Relaxed structures: Au3Cu8

In Au3Cu8, a fraction x of the Cu atoms was replaced by Zn. Every composition used one cell of 11 atoms with 8 of these sites, and the atoms and the lattice relaxed.

Au3Cu8 (C2/m), relaxed in r2SCAN:
{"group": "C2/m", "cell": {"a": 8.376, "b": 3.719, "c": 9.669, "beta": 105.43}, "sites": [["Au", "2a", 0, 0, 0], ["Au", "4i", 0.0953, 0, 0.643], ["Cu", "4i", 0.0456, 0.5, 0.8202], ["Cu", "4i", 0.1394, 0.5, 0.4542], ["Cu", "4i", 0.179, 0, 0.2712], ["Cu", "4i", 0.2273, 0.5, 0.0897]]}

Au3Cu8 (C2/m), relaxed in PBEsol:
{"group": "C2/m", "cell": {"a": 8.333, "b": 3.699, "c": 9.602, "beta": 105.4}, "sites": [["Au", "2a", 0, 0, 0], ["Au", "4i", 0.0948, 0, 0.6427], ["Cu", "4i", 0.0455, 0.5, 0.8202], ["Cu", "4i", 0.1394, 0.5, 0.4544], ["Cu", "4i", 0.1794, 0, 0.2713], ["Cu", "4i", 0.2273, 0.5, 0.0898]]}

Au3Cu8 (C2/m), relaxed in HSE06:
{"group": "C2/m", "cell": {"a": 8.503, "b": 3.72, "c": 9.828, "beta": 105.62}, "sites": [["Au", "2a", 0, 0, 0], ["Au", "4i", 0.0948, 0, 0.6422], ["Cu", "4i", 0.0461, 0.5, 0.8206], ["Cu", "4i", 0.1395, 0.5, 0.4548], ["Cu", "4i", 0.1783, 0, 0.2713], ["Cu", "4i", 0.2285, 0.5, 0.0907]]}

Au3Zn2Cu6 (C2/m), relaxed in PBEsol:
{"group": "C2/m", "cell": {"a": 8.444, "b": 3.705, "c": 9.695, "beta": 105.06}, "sites": [["Au", "2a", 0, 0, 0], ["Au", "4i", 0.0942, 0, 0.6433], ["Cu", "4i", 0.0484, 0.5, 0.8241], ["Cu", "4i", 0.1384, 0.5, 0.4552], ["Cu", "4i", 0.2278, 0.5, 0.0886], ["Zn", "4i", 0.1794, 0, 0.2718]]}

Au3Zn2Cu6 (C2/m), relaxed in HSE06:
{"group": "C2/m", "cell": {"a": 8.573, "b": 3.768, "c": 9.833, "beta": 104.95}, "sites": [["Au", "2a", 0, 0, 0], ["Au", "4i", 0.0944, 0, 0.6434], ["Cu", "4i", 0.0482, 0.5, 0.8242], ["Cu", "4i", 0.1377, 0.5, 0.4556], ["Cu", "4i", 0.2277, 0.5, 0.0889], ["Zn", "4i", 0.1796, 0, 0.2719]]}

Au3Zn5Cu3 (Cm), relaxed in PBEsol:
{"group": "Cm", "cell": {"a": 8.66, "b": 3.706, "c": 9.866, "beta": 105.11}, "sites": [["Au", "2a", 0.1001, 0, 0.6415], ["Au", "2a", 0.4074, 0.5, 0.3572], ["Au", "2a", 0.4919, 0.5, 0.9977], ["Cu", "2a", 0.0486, 0.5, 0.8216], ["Cu", "2a", 0.1435, 0.5, 0.4534], ["Cu", "2a", 0.2222, 0.5, 0.0915], ["Zn", "2a", 0.179, 0, 0.2713], ["Zn", "2a", 0.2627, 0, 0.9137], ["Zn", "2a", 0.3254, 0.5, 0.7293], ["Zn", "2a", 0.3677, 0, 0.5444], ["Zn", "2a", 0.4515, 0, 0.1784]]}

Au3Zn5Cu3 (Cm), relaxed in HSE06:
{"group": "Cm", "cell": {"a": 8.823, "b": 3.734, "c": 10.063, "beta": 105.17}, "sites": [["Au", "2a", 0.1015, 0, 0.6414], ["Au", "2a", 0.408, 0.5, 0.3576], ["Au", "2a", 0.4908, 0.5, 0.9977], ["Cu", "2a", 0.0477, 0.5, 0.8211], ["Cu", "2a", 0.1439, 0.5, 0.4532], ["Cu", "2a", 0.2216, 0.5, 0.0919], ["Zn", "2a", 0.179, 0, 0.2714], ["Zn", "2a", 0.2612, 0, 0.9139], ["Zn", "2a", 0.3262, 0.5, 0.73], ["Zn", "2a", 0.3698, 0, 0.5436], ["Zn", "2a", 0.4504, 0, 0.1781]]}

Au3Zn7Cu (Cm), relaxed in PBEsol:
{"group": "Cm", "cell": {"a": 8.759, "b": 3.813, "c": 9.732, "beta": 103.73}, "sites": [["Au", "2a", 0.0045, 0, 0.0014], ["Au", "2a", 0.0988, 0, 0.6426], ["Au", "2a", 0.3978, 0.5, 0.3557], ["Cu", "2a", 0.2773, 0, 0.9112], ["Zn", "2a", 0.0496, 0.5, 0.8213], ["Zn", "2a", 0.1317, 0.5, 0.4526], ["Zn", "2a", 0.1768, 0, 0.2721], ["Zn", "2a", 0.228, 0.5, 0.0808], ["Zn", "2a", 0.3213, 0.5, 0.7357], ["Zn", "2a", 0.3663, 0, 0.551], ["Zn", "2a", 0.4478, 0, 0.1755]]}

Au3Zn7Cu (Cm), relaxed in HSE06:
{"group": "Cm", "cell": {"a": 8.926, "b": 3.865, "c": 9.83, "beta": 103.28}, "sites": [["Au", "2a", 0.0041, 0, 0.0015], ["Au", "2a", 0.0991, 0, 0.6424], ["Au", "2a", 0.3978, 0.5, 0.3557], ["Cu", "2a", 0.2771, 0, 0.9115], ["Zn", "2a", 0.0488, 0.5, 0.821], ["Zn", "2a", 0.1313, 0.5, 0.453], ["Zn", "2a", 0.1777, 0, 0.2719], ["Zn", "2a", 0.2277, 0.5, 0.0804], ["Zn", "2a", 0.3207, 0.5, 0.7359], ["Zn", "2a", 0.3669, 0, 0.5508], ["Zn", "2a", 0.4488, 0, 0.1759]]}

Au3Zn8 (C2/m), relaxed in HSE06:
{"group": "C2/m", "cell": {"a": 8.842, "b": 3.881, "c": 10.087, "beta": 104.3}, "sites": [["Au", "2a", 0, 0, 0], ["Au", "4i", 0.1006, 0, 0.644], ["Zn", "4i", 0.0462, 0.5, 0.8166], ["Zn", "4i", 0.1323, 0.5, 0.4533], ["Zn", "4i", 0.1784, 0, 0.2735], ["Zn", "4i", 0.2244, 0.5, 0.0875]]}
